Trigonal NbVSi from first principles

This crystal was derived from NbVC (P3m1; itself made from Nb2C by substitution) by replacing C by Si.

r2SCAN: meta-GGA DFT (our DFT code), gave the structure
PBEsol: plane-wave DFT (our DFT code), relaxed for itself

Computing times, on virtual CPUs of a shared Intel Xeon (Granite Rapids) server
Method | k-points | One run
r2SCAN (our DFT code) | 12×12×7 | 42 s on 1 CPU
r2SCAN (VASP) | 12×12×7 | not given
PBEsol (our DFT code) | 12×12×7 | 20 s on 1 CPU
SCAN (VASP) | 12×12×7 | not given
One run is the wall time to compute the 3-atom cell from scratch, at fixed geometry with those k-points, plus any analysis of its bands, orbitals and charges, which differs between methods.

A machine-learned potential finds that this structure, once disturbed, distorts and gains at least 275 meV per atom. The plasma energy is the unscreened one, from the bands' slopes on the Fermi surface, which was sampled on a fine grid of its own, and not on the k-mesh. It is not the plasmon's energy, which is shifted by transitions between bands. Among metals that have been measured, Drude fits to optical data mostly come within 10% of such values for simple and noble metals. They are up to about 40% lower for transition metals and their compounds, and lower still for strongly correlated ones. The mean over directions is a root mean square. The product ρλ of resistivity and mean free path follows from the Fermi surface alone, which was sampled on a fine grid of its own, and not on the k-mesh. It assumes one mean free path λ for all electrons, and gives neither ρ nor λ by itself. The smaller it is, the less resistivity a thin film's or wire's surfaces add. As a guide to real films it is rough: among metals that have been measured, fits to resistivity against thickness match it for some, and are larger for most, at times tenfold. The mean over directions is a harmonic one.

Property | Method and value
Formation energy (eV/atom) | r2SCAN gives 0.035, PBEsol gives 0.017
Volume per atom (Å³) | r2SCAN gives 16.00, PBEsol gives 15.52
Drude plasma energy (mean over directions), in eV | r2SCAN gives 5.03, PBEsol gives 5.14
Resistivity times mean free path, ρλ (mean over directions), in 10⁻¹⁶ Ω m² | r2SCAN gives 11.4, PBEsol gives 10.2

It has no band gap in r2SCAN, and the states at the Fermi level are mainly V d and Nb d.

At 0 K, PBEsol finds almost no stiffness against one strain. In r2SCAN it is unstable against its elements.

data_NbVSi
_symmetry_space_group_name_H-M 'P3m1'
_symmetry_Int_Tables_number 156
_cell_length_a 3.282
_cell_length_b 3.282
_cell_length_c 5.149
_cell_angle_alpha 90
_cell_angle_beta 90
_cell_angle_gamma 120
loop_
_atom_site_label
_atom_site_fract_x
_atom_site_fract_y
_atom_site_fract_z
Si1 0 0 0.9854
V1 0.6667 0.3333 0.6991
Nb1 0.3333 0.6667 0.3156